Trigonal NaSbCl2I2 from first principles

NaSbCl2I2 was derived from AgSbCl2I2 (P3m1; itself made from CdI2 by substitution) by replacing Ag by Na.

Method
GPAW relaxed the cell in PBE+D3(BJ), with GPAW's PBE PAW data sets, plane waves to 550 eV, Gaussian smearing of 0.1 eV, D3(BJ) dispersion.

Computing times, on virtual CPUs of a shared server
Method | k-points | One run
PBE+D3(BJ) (GPAW) | 10×10×4 | 3.8 min on 2 CPUs
One run is the wall time to compute the 6-atom cell from scratch, at fixed geometry with those k-points, plus any analysis of its bands, orbitals and charges, which differs between methods.

A machine-learned potential finds that this structure, once disturbed, distorts and gains at least 162 meV per atom. Spin-orbit coupling is left out of the properties listed below, though the crystal holds I. The formation energy's elemental references include the I2 molecule.

Properties
Method | Band gap (eV) | Formation energy (eV/atom) | Volume per atom (Å³) | Harmonic-mean electron mass (m_e)
PBE+D3(BJ) | 1.42 | −0.912 | 30.70 | 0.934

In PBE+D3(BJ) the gap is indirect; the valence edge is mainly Cl p and I p; the conduction edge is mainly Sb p.

Structure
data_NaSbCl2I2
_symmetry_space_group_name_H-M 'P3m1'
_symmetry_Int_Tables_number 156
_cell_length_a 4.671
_cell_length_b 4.671
_cell_length_c 9.746
_cell_angle_alpha 90
_cell_angle_beta 90
_cell_angle_gamma 120
loop_
_atom_site_label
_atom_site_fract_x
_atom_site_fract_y
_atom_site_fract_z
Cl1 0.6667 0.3333 0.4153
Cl2 0.3333 0.6667 0.915
Na1 0.6667 0.3333 0.9201
Sb1 0.3333 0.6667 0.4175
I1 0 0 0.6228
I2 0 0 0.2092